Relaxed structures: InGa5N6

One point defect at a time was put into InGa5N6: Ga vacancy (site 2 of 5); Ga vacancy (site 4 of 5). The perfect cell has 24 atoms. Its lattice was held, and the atoms relaxed.

InGa5N6 (P1), relaxed in r2SCAN (VASP):
24
Lattice="0.0042 -3.2413 5.2798 -0.0042 -3.2413 -5.2798 8.4692 1.6207 0.0067" pbc="T T T"
N 1.891 -3.241 -4.601
Ga 1.946 -3.243 -2.626
In 7.542 -3.241 -2.632
Ga 4.638 -1.62 -2.621
N 1.093 -4.863 -1.951
N 3.761 -3.241 -1.959
N 1.093 -1.622 -1.951
N 6.415 -1.621 -1.922
Ga 0.989 -4.862 0.003
Ga 6.537 -4.862 -0.006
Ga 3.763 -3.24 0.014
Ga 0.989 -1.621 0.003
Ga 6.537 -1.62 -0.006
Ga 3.763 0.001 0.014
N 7.543 -3.241 0.498
N 7.543 0 0.498
N 4.683 -4.861 0.683
N 1.895 -3.241 0.679
N 4.683 -1.62 0.683
In 7.546 -3.241 2.647
Ga 1.95 -3.243 2.654
Ga 4.642 -1.62 2.659
N 3.765 -3.241 3.321
N 6.419 -1.621 3.358

InGa5N6 (started in P1), relaxed in PBEsol (VASP) (doubtful: it relaxed to a cell whose proportions differ from the given one's by over 8%):
{"group": "Cm", "cell": {"a": 16.895, "b": 3.232, "c": 5.271, "beta": 90.1}, "sites": [["Ga", "2a", 0.114, 0, 0.9982], ["Ga", "2a", 0.226, 0, 0.5026], ["Ga", "2a", 0.2779, 0.5, 0.0021], ["Ga", "2a", 0.3851, 0.5, 0.5021], ["Ga", "2a", 0.4417, 0, 0.0005], ["In", "2a", 0.0545, 0.5, 0.4999], ["N", "2a", 0.0547, 0.5, 0.0933], ["N", "2a", 0.1212, 0, 0.6354], ["N", "2a", 0.2235, 0, 0.1287], ["N", "2a", 0.2779, 0.5, 0.6285], ["N", "2a", 0.3882, 0.5, 0.1283], ["N", "2a", 0.4353, 0, 0.6305]]}

A neutral Ga vacancy (site 2 of 5) in InGa5N6 (P1), 24-atom cell, spin-polarized, relaxed in r2SCAN (VASP):
23
Lattice="0.0042 -3.2413 5.2798 -0.0042 -3.2413 -5.2798 8.4692 1.6207 0.0067" pbc="T T T"
N 1.885 -3.239 -4.592
In 7.511 -3.222 -2.658
Ga 1.941 -3.218 -2.632
N 1.088 -4.855 -1.959
N 3.691 -3.396 -1.871
N 1.088 -1.619 -1.949
N 6.432 -1.626 -1.907
Ga 0.998 -4.855 -0.005
Ga 6.59 -4.863 -0.024
Ga 0.991 -1.624 0.004
Ga 6.521 -1.625 -0.024
Ga 3.767 -3.217 0.062
Ga 3.763 -0.023 0.061
N 4.716 -4.862 0.495
N 7.557 -3.236 0.487
N 7.553 -0.009 0.485
N 1.896 -3.239 0.69
N 4.692 -1.62 0.707
Ga 1.939 -3.256 2.649
In 7.524 -3.269 2.628
Ga 4.697 -1.623 2.665
N 6.462 -1.626 3.343
N 3.688 -3.084 3.409

A neutral Ga vacancy (site 2 of 5) in InGa5N6 (P1), 24-atom cell, spin-polarized, relaxed in PBEsol (VASP) (doubtful: it relaxed to a cell whose proportions differ from the given one's by over 8%):
23
Lattice="0.0045 -3.232 5.2709 -0.0045 -3.232 -5.2709 8.4474 1.616 0.0072" pbc="T T T"
N 1.878 -3.231 -4.582
In 7.495 -3.206 -2.659
Ga 1.948 -3.214 -2.624
N 1.076 -4.842 -1.956
N 3.688 -3.384 -1.869
N 1.091 -1.614 -1.945
N 6.409 -1.614 -1.904
Ga 0.997 -4.843 -0.006
Ga 6.55 -4.847 -0.016
Ga 0.992 -1.619 0.005
Ga 6.497 -1.619 -0.021
Ga 3.762 -3.222 0.056
Ga 3.759 -0.013 0.055
N 4.7 -4.85 0.508
N 7.535 -3.228 0.485
N 7.531 -0.006 0.481
N 1.888 -3.23 0.69
N 4.676 -1.617 0.706
In 7.519 -3.257 2.62
Ga 1.946 -3.244 2.646
Ga 4.67 -1.621 2.66
N 6.445 -1.619 3.335
N 3.686 -3.082 3.402

A neutral Ga vacancy (site 4 of 5) in InGa5N6 (P1), 24-atom cell, spin-polarized, relaxed in r2SCAN (VASP):
23
Lattice="0.0042 -3.2413 5.2798 -0.0042 -3.2413 -5.2798 8.4692 1.6207 0.0067" pbc="T T T"
In 7.559 -3.231 -2.625
Ga 4.644 -1.607 -2.641
N 1.049 -5.01 -1.891
N 3.937 -3.244 -1.887
N 6.419 -1.617 -1.917
N 1.046 -1.486 -1.894
Ga 6.535 -4.857 -0.009
Ga 0.963 -4.837 0.024
Ga 3.741 -3.245 0.039
Ga 0.963 -1.648 0.018
Ga 6.523 -1.619 0.003
Ga 3.774 0 0.001
N 7.52 -3.233 0.516
N 1.88 -0.001 0.468
N 7.52 -0.003 0.511
N 4.677 -4.867 0.683
N 1.891 -3.243 0.677
N 4.667 -1.619 0.68
Ga 1.993 -3.251 2.642
Ga 4.632 -1.64 2.634
In 7.557 -3.235 2.659
N 3.797 -3.247 3.304
N 6.4 -1.605 3.355

A neutral Ga vacancy (site 4 of 5) in InGa5N6 (P1), 24-atom cell, spin-polarized, relaxed in PBEsol (VASP) (doubtful: it relaxed to a cell whose proportions differ from the given one's by over 8%):
23
Lattice="0.0045 -3.232 5.2709 -0.0045 -3.232 -5.2709 8.4474 1.616 0.0072" pbc="T T T"
In 7.547 -3.22 -2.621
Ga 4.615 -1.617 -2.635
N 1.049 -4.984 -1.891
N 3.904 -3.234 -1.892
N 6.4 -1.613 -1.912
N 1.043 -1.482 -1.889
Ga 0.973 -4.83 0.021
Ga 6.515 -4.845 -0.006
Ga 3.736 -3.235 0.018
Ga 0.972 -1.636 0.022
Ga 6.502 -1.616 0.008
Ga 3.756 0 0.008
N 7.505 -3.225 0.512
N 1.879 -0.001 0.477
N 7.503 -0.004 0.51
N 4.667 -4.853 0.682
N 1.889 -3.234 0.68
N 4.657 -1.614 0.681
Ga 1.987 -3.236 2.639
In 7.548 -3.233 2.647
Ga 4.607 -1.619 2.634
N 3.79 -3.237 3.301
N 6.389 -1.607 3.349
